Relaxed structures: YAu4

Films of YAu4 were cut with (001), (100) or (110) faces. Each has the bulk's composition, and bare surfaces. Indices refer to the conventional cell of the ordered crystal (C2/m). On the cubic axes of the simpler crystal in which Y and Au aren't told apart, (001) is of the type {210}, (100) is of the type {310} and (110) is of the type {531}. The in-plane lattice was held at the bulk's, and all atoms relaxed.

The (001) surface of YAu4 (C2/m), 9.4 Å film, relaxed in r2SCAN:
10
Lattice="5.2137 0.0052 0 -1.697 3.8439 0 0 0 21.4976" pbc="T T F"
Au 2.64 3.462 6.536
Au 1.732 0.764 7.259
Y -0.803 1.942 8.265
Au 1.788 3.086 9.396
Au 0.899 0.397 10.281
Au 3.531 1.559 11.216
Au 0.946 2.714 12.102
Y 0.02 0.009 13.233
Au 2.699 1.191 14.239
Au 0.094 2.338 14.961

The (001) surface of YAu4 (C2/m), 9.4 Å film, relaxed in PBEsol:
10
Lattice="5.1581 0.0065 0 -1.6778 3.8005 0 0 0 21.4976" pbc="T T F"
Au 2.596 3.417 6.592
Au 1.723 0.76 7.352
Y -0.793 1.92 8.294
Au 1.768 3.051 9.405
Au 0.89 0.393 10.294
Au 3.494 1.542 11.203
Au 0.938 2.685 12.092
Y 0.019 0.008 13.204
Au 2.661 1.175 14.145
Au 0.11 2.319 14.905

The (100) surface of YAu4 (C2/m), 10.0 Å film, relaxed in r2SCAN:
15
Lattice="6.7471 0 0 0 4.2018 0 0 0 22.3382" pbc="T T F"
Au 6.295 2.101 6.72
Au 1.314 0 7.171
Y 3.363 2.101 7.599
Au 5.309 0 8.322
Au 0.814 2.101 9.266
Au 2.78 0 9.79
Au 4.71 2.101 10.376
Y 6.737 0 11.169
Au 2.018 2.101 11.962
Au 3.948 0 12.549
Au 5.914 2.101 13.072
Au 1.418 0 14.017
Y 3.365 2.101 14.739
Au 5.413 0 15.167
Au 0.433 2.101 15.619

The (100) surface of YAu4 (C2/m), 10.0 Å film, relaxed in PBEsol:
15
Lattice="6.6746 0 0 0 4.1544 0 0 0 22.3382" pbc="T T F"
Au 6.214 2.077 6.772
Au 1.259 0 7.279
Y 3.32 2.077 7.637
Au 5.249 0 8.381
Au 0.802 2.077 9.292
Au 2.744 0 9.814
Au 4.649 2.077 10.395
Y 6.665 0 11.169
Au 2.007 2.077 11.943
Au 3.911 0 12.524
Au 5.853 2.077 13.046
Au 1.406 0 13.958
Y 3.336 2.077 14.701
Au 5.396 0 15.059
Au 0.441 2.077 15.566

The (110) surface of YAu4 (C2/m), 10.6 Å film, relaxed in r2SCAN:
15
Lattice="5.2137 0.012 0 -0.8603 5.1428 0 0 0 22.9051" pbc="T T F"
Au 0.832 1.82 6.542
Au -0.633 4.195 7.182
Y 3.532 1.289 7.779
Au 1.895 3.662 8.463
Au 0.992 0.831 9.416
Au 4.419 3.239 9.955
Au 3.601 0.545 10.689
Y 1.819 2.873 11.453
Au 0.897 0.057 12.216
Au 4.433 2.519 12.95
Au 2.645 4.914 13.489
Au 1.742 2.084 14.442
Y 0.106 4.457 15.126
Au 4.271 1.551 15.723
Au 2.805 3.925 16.364

The (110) surface of YAu4 (C2/m), 10.6 Å film, relaxed in PBEsol:
15
Lattice="5.1581 0.0124 0 -0.8506 5.0862 0 0 0 22.9051" pbc="T T F"
Au 0.82 1.837 6.638
Au -0.618 4.186 7.262
Y 3.475 1.304 7.819
Au 1.878 3.66 8.524
Au 0.959 0.846 9.442
Au 4.377 3.217 9.988
Au 3.548 0.534 10.702
Y 1.8 2.841 11.453
Au 0.902 0.062 12.204
Au 4.381 2.478 12.917
Au 2.64 4.837 13.463
Au 1.721 2.023 14.381
Y 0.124 4.379 15.086
Au 4.218 1.497 15.643
Au 2.78 3.845 16.267
